Relaxed structures: Sb2Al3P5

In Sb2Al3P5 at 3 GPa, every P atom was replaced by N or As. Each began in the structure of Sb2Al3P5, and the atoms and the lattice relaxed at 3 GPa within its symmetry.

Sb2Al3P5 (I-4m2), at 3 GPa, relaxed in r2SCAN (our DFT code):
{"group": "I-4m2", "cell": {"a": 3.799, "c": 31.223}, "sites": [["Al", "2b", 0, 0, 0.5], ["Al", "4e", 0, 0, 0.0876], ["P", "2d", 0, 0.5, 0.75], ["P", "4f", 0, 0.5, 0.1309], ["P", "4f", 0, 0.5, 0.5439], ["Sb", "4e", 0, 0, 0.3114]]}

Sb2Al3P5 (I-4m2), at 3 GPa, relaxed in GAM (VASP):
{"group": "I-4m2", "cell": {"a": 3.824, "c": 30.845}, "sites": [["Al", "2b", 0, 0, 0.5], ["Al", "4e", 0, 0, 0.0875], ["P", "2d", 0, 0.5, 0.75], ["P", "4f", 0, 0.5, 0.1309], ["P", "4f", 0, 0.5, 0.5438], ["Sb", "4e", 0, 0, 0.3114]]}

Sb2Al3P5 (I-4m2), at 3 GPa, relaxed in SCAN (VASP):
{"group": "I-4m2", "cell": {"a": 3.795, "c": 31.157}, "sites": [["Al", "2a", 0, 0, 0], ["Al", "4e", 0, 0, 0.4127], ["P", "2c", 0, 0.5, 0.25], ["P", "4f", 0, 0.5, 0.0437], ["P", "4f", 0, 0.5, 0.6303], ["Sb", "4e", 0, 0, 0.1885]]}

Sb2Al3N5 (I-4m2), at 3 GPa, relaxed in r2SCAN (our DFT code):
{"group": "I-4m2", "cell": {"a": 3.148, "c": 25.567}, "sites": [["Al", "2a", 0, 0, 0], ["Al", "4e", 0, 0, 0.4176], ["N", "2c", 0, 0.5, 0.25], ["N", "4f", 0, 0.5, 0.0413], ["N", "4f", 0, 0.5, 0.6229], ["Sb", "4e", 0, 0, 0.186]]}

Sb2Al3N5 (I-4m2), at 3 GPa, relaxed in PBEsol (our DFT code):
{"group": "I-4m2", "cell": {"a": 3.153, "c": 25.482}, "sites": [["Al", "2b", 0, 0, 0.5], ["Al", "4e", 0, 0, 0.0826], ["N", "2d", 0, 0.5, 0.75], ["N", "4f", 0, 0.5, 0.1234], ["N", "4f", 0, 0.5, 0.5415], ["Sb", "4e", 0, 0, 0.3138]]}

Sb2Al3N5 (I-4m2), at 3 GPa, relaxed in HSE06 (our DFT code):
{"group": "I-4m2", "cell": {"a": 3.143, "c": 25.48}, "sites": [["Al", "2b", 0, 0, 0.5], ["Al", "4e", 0, 0, 0.0826], ["N", "2d", 0, 0.5, 0.75], ["N", "4f", 0, 0.5, 0.1236], ["N", "4f", 0, 0.5, 0.5414], ["Sb", "4e", 0, 0, 0.314]]}

Sb2Al3N5 (I-4m2), at 3 GPa, relaxed in LDA (CP2K):
{"group": "I-4m2", "cell": {"a": 3.136, "c": 25.364}, "sites": [["Al", "2b", 0, 0, 0.5], ["Al", "4e", 0, 0, 0.0818], ["N", "2d", 0, 0.5, 0.75], ["N", "4f", 0, 0.5, 0.1219], ["N", "4f", 0, 0.5, 0.541], ["Sb", "4e", 0, 0, 0.3143]]}

Sb2Al3As5 (I-4m2), at 3 GPa, relaxed in r2SCAN (our DFT code):
{"group": "I-4m2", "cell": {"a": 3.939, "c": 32.216}, "sites": [["Al", "2b", 0, 0, 0.5], ["Al", "4e", 0, 0, 0.0877], ["As", "2d", 0, 0.5, 0.75], ["As", "4f", 0, 0.5, 0.131], ["As", "4f", 0, 0.5, 0.5439], ["Sb", "4e", 0, 0, 0.3114]]}

Sb2Al3As5 (I-4m2), at 3 GPa, relaxed in PBEsol (our DFT code):
{"group": "I-4m2", "cell": {"a": 3.917, "c": 32.18}, "sites": [["Al", "2b", 0, 0, 0.5], ["Al", "4e", 0, 0, 0.0881], ["As", "2d", 0, 0.5, 0.75], ["As", "4f", 0, 0.5, 0.1317], ["As", "4f", 0, 0.5, 0.5441], ["Sb", "4e", 0, 0, 0.3108]]}

Sb2Al3As5 (I-4m2), at 3 GPa, relaxed in GAM (VASP):
{"group": "I-4m2", "cell": {"a": 4.039, "c": 32.23}, "sites": [["Al", "2b", 0, 0, 0.5], ["Al", "4e", 0, 0, 0.0877], ["As", "2d", 0, 0.5, 0.75], ["As", "4f", 0, 0.5, 0.1311], ["As", "4f", 0, 0.5, 0.5439], ["Sb", "4e", 0, 0, 0.3114]]}

Sb2Al3As5 (I-4m2), at 3 GPa, relaxed in SCAN (VASP):
{"group": "I-4m2", "cell": {"a": 3.934, "c": 32.147}, "sites": [["Al", "2b", 0, 0, 0.5], ["Al", "4e", 0, 0, 0.0878], ["As", "2d", 0, 0.5, 0.75], ["As", "4f", 0, 0.5, 0.1311], ["As", "4f", 0, 0.5, 0.5439], ["Sb", "4e", 0, 0, 0.3111]]}

Sb2Al3As5 (I-4m2), at 3 GPa, relaxed in HSE06 (our DFT code):
{"group": "I-4m2", "cell": {"a": 3.934, "c": 32.211}, "sites": [["Al", "2b", 0, 0, 0.5], ["Al", "4e", 0, 0, 0.0879], ["As", "2d", 0, 0.5, 0.75], ["As", "4f", 0, 0.5, 0.1315], ["As", "4f", 0, 0.5, 0.544], ["Sb", "4e", 0, 0, 0.3114]]}

Sb2Al3As5 (I-4m2), at 3 GPa, relaxed in LDA (CP2K):
{"group": "I-4m2", "cell": {"a": 3.894, "c": 31.961}, "sites": [["Al", "2a", 0, 0, 0], ["Al", "4e", 0, 0, 0.4121], ["As", "2c", 0, 0.5, 0.25], ["As", "4f", 0, 0.5, 0.044], ["As", "4f", 0, 0.5, 0.6313], ["Sb", "4e", 0, 0, 0.189]]}
